Relaxed structures: BaLu2O4

In BaLu2O4, every O atom was replaced by S or Se. Each began in the structure of BaLu2O4, and the atoms and the lattice relaxed within its symmetry.

BaLu2O4 (Fd-3m), relaxed in LDA (VASP):
{"group": "Fd-3m", "origin": 2, "cell": {"a": 9.655}, "sites": [["Ba", "8a", 0.125, 0.125, 0.125], ["Lu", "16d", 0, 0, 0.5], ["O", "32e", 0.0211, 0.0211, 0.7289]]}

BaLu2O4 (Fd-3m), relaxed in MS0 (VASP):
{"group": "Fd-3m", "origin": 2, "cell": {"a": 9.786}, "sites": [["Ba", "8a", 0.125, 0.125, 0.125], ["Lu", "16d", 0, 0, 0.5], ["O", "32e", 0.021, 0.021, 0.729]]}

BaLu2O4 (Fd-3m), relaxed in HSE06 (VASP):
{"group": "Fd-3m", "origin": 2, "cell": {"a": 9.819}, "sites": [["Ba", "8a", 0.125, 0.125, 0.125], ["Lu", "16d", 0, 0, 0.5], ["O", "32e", 0.0208, 0.0208, 0.7292]]}

BaLu2O4 (Fd-3m), relaxed in AM05 (SIESTA):
{"group": "Fd-3m", "origin": 2, "cell": {"a": 9.781}, "sites": [["Ba", "8a", 0.125, 0.125, 0.125], ["Lu", "16d", 0, 0, 0.5], ["O", "32e", 0.0214, 0.0214, 0.7286]]}

BaLu2S4 (Fd-3m), relaxed in PBEsol (our DFT code):
{"group": "Fd-3m", "origin": 2, "cell": {"a": 11.585}, "sites": [["Ba", "8a", 0.125, 0.125, 0.125], ["Lu", "16d", 0, 0, 0.5], ["S", "32e", 0.0192, 0.0192, 0.7308]]}

BaLu2S4 (Fd-3m), relaxed in LDA (VASP):
{"group": "Fd-3m", "origin": 2, "cell": {"a": 11.485}, "sites": [["Ba", "8a", 0.125, 0.125, 0.125], ["Lu", "16d", 0, 0, 0.5], ["S", "32e", 0.0192, 0.0192, 0.7308]]}

BaLu2S4 (Fd-3m), relaxed in r2SCAN+D3(BJ)-ATM (our DFT code):
{"group": "Fd-3m", "origin": 2, "cell": {"a": 11.662}, "sites": [["Ba", "8a", 0.125, 0.125, 0.125], ["Lu", "16d", 0, 0, 0.5], ["S", "32e", 0.0192, 0.0192, 0.7308]]}

BaLu2S4 (Fd-3m), relaxed in MS0 (VASP):
{"group": "Fd-3m", "origin": 2, "cell": {"a": 11.685}, "sites": [["Ba", "8a", 0.125, 0.125, 0.125], ["Lu", "16d", 0, 0, 0.5], ["S", "32e", 0.0192, 0.0192, 0.7308]]}

BaLu2S4 (Fd-3m), relaxed in HSE06 (VASP):
{"group": "Fd-3m", "origin": 2, "cell": {"a": 11.734}, "sites": [["Ba", "8a", 0.125, 0.125, 0.125], ["Lu", "16d", 0, 0, 0.5], ["S", "32e", 0.019, 0.019, 0.731]]}

BaLu2Se4 (Fd-3m), relaxed in PBEsol (our DFT code):
{"group": "Fd-3m", "origin": 2, "cell": {"a": 12.101}, "sites": [["Ba", "8a", 0.125, 0.125, 0.125], ["Lu", "16d", 0, 0, 0.5], ["Se", "32e", 0.0186, 0.0186, 0.7314]]}

BaLu2Se4 (Fd-3m), relaxed in LDA (VASP):
{"group": "Fd-3m", "origin": 2, "cell": {"a": 11.994}, "sites": [["Ba", "8a", 0.125, 0.125, 0.125], ["Lu", "16d", 0, 0, 0.5], ["Se", "32e", 0.0186, 0.0186, 0.7314]]}

BaLu2Se4 (Fd-3m), relaxed in r2SCAN+D3(BJ)-ATM (our DFT code):
{"group": "Fd-3m", "origin": 2, "cell": {"a": 12.175}, "sites": [["Ba", "8a", 0.125, 0.125, 0.125], ["Lu", "16d", 0, 0, 0.5], ["Se", "32e", 0.0185, 0.0185, 0.7315]]}

BaLu2Se4 (Fd-3m), relaxed in MS0 (VASP):
{"group": "Fd-3m", "origin": 2, "cell": {"a": 12.215}, "sites": [["Ba", "8a", 0.125, 0.125, 0.125], ["Lu", "16d", 0, 0, 0.5], ["Se", "32e", 0.0188, 0.0188, 0.7312]]}

BaLu2Se4 (Fd-3m), relaxed in HSE06 (VASP):
{"group": "Fd-3m", "origin": 2, "cell": {"a": 12.255}, "sites": [["Ba", "8a", 0.125, 0.125, 0.125], ["Lu", "16d", 0, 0, 0.5], ["Se", "32e", 0.0184, 0.0184, 0.7316]]}

BaLu2Se4 (Fd-3m), relaxed in AM05 (SIESTA):
{"group": "Fd-3m", "origin": 2, "cell": {"a": 12.172}, "sites": [["Ba", "8a", 0.125, 0.125, 0.125], ["Lu", "16d", 0, 0, 0.5], ["Se", "32e", 0.0187, 0.0187, 0.7313]]}
